Relaxed structures: Fe2Pd3Zn

In Fe2Pd3Zn, a fraction x of the Zn atoms was replaced by Ag. Every composition used one cell of 12 atoms with 2 of these sites, and the atoms and the lattice relaxed.

Fe2Pd3Zn (P4/mmm), spin-polarized, relaxed in HSEsol:
{"group": "P4/mmm", "cell": {"a": 2.757, "c": 10.787}, "sites": [["Fe", "2g", 0, 0, 0.1685], ["Pd", "1c", 0.5, 0.5, 0], ["Pd", "2h", 0.5, 0.5, 0.3374], ["Zn", "1b", 0, 0, 0.5]]}

Fe2Pd3Zn (P4/mmm), spin-polarized, relaxed in HSE06:
{"group": "P4/mmm", "cell": {"a": 2.864, "c": 10.592}, "sites": [["Fe", "2g", 0, 0, 0.1693], ["Pd", "1c", 0.5, 0.5, 0], ["Pd", "2h", 0.5, 0.5, 0.3399], ["Zn", "1b", 0, 0, 0.5]]}

Fe4Pd6ZnAg (I4/mmm), spin-polarized, relaxed in PBEsol:
{"group": "I4/mmm", "cell": {"a": 3.849, "c": 22.227}, "sites": [["Ag", "2a", 0, 0, 0], ["Fe", "4e", 0, 0, 0.1686], ["Fe", "4e", 0, 0, 0.3319], ["Pd", "4d", 0, 0.5, 0.25], ["Pd", "8g", 0, 0.5, 0.0889], ["Zn", "2b", 0, 0, 0.5]]}

Fe4Pd6ZnAg (I4/mmm), spin-polarized, relaxed in HSEsol:
{"group": "I4/mmm", "cell": {"a": 3.931, "c": 21.814}, "sites": [["Ag", "2a", 0, 0, 0], ["Fe", "4e", 0, 0, 0.1677], ["Fe", "4e", 0, 0, 0.3325], ["Pd", "4d", 0, 0.5, 0.25], ["Pd", "8g", 0, 0.5, 0.0879], ["Zn", "2b", 0, 0, 0.5]]}

Fe2Pd3Ag (P4/mmm), spin-polarized, relaxed in r2SCAN:
{"group": "P4/mmm", "cell": {"a": 2.77, "c": 11.346}, "sites": [["Ag", "1b", 0, 0, 0.5], ["Fe", "2g", 0, 0, 0.1606], ["Pd", "1c", 0.5, 0.5, 0], ["Pd", "2h", 0.5, 0.5, 0.3147]]}

Fe2Pd3Ag (P4/mmm), spin-polarized, relaxed in PBEsol:
{"group": "P4/mmm", "cell": {"a": 2.726, "c": 11.304}, "sites": [["Ag", "1b", 0, 0, 0.5], ["Fe", "2g", 0, 0, 0.1603], ["Pd", "1c", 0.5, 0.5, 0], ["Pd", "2h", 0.5, 0.5, 0.315]]}

Fe2Pd3Ag (P4/mmm), spin-polarized, relaxed in HSEsol:
{"group": "P4/mmm", "cell": {"a": 2.788, "c": 11.146}, "sites": [["Ag", "1b", 0, 0, 0.5], ["Fe", "2g", 0, 0, 0.1619], ["Pd", "1c", 0.5, 0.5, 0], ["Pd", "2h", 0.5, 0.5, 0.3168]]}
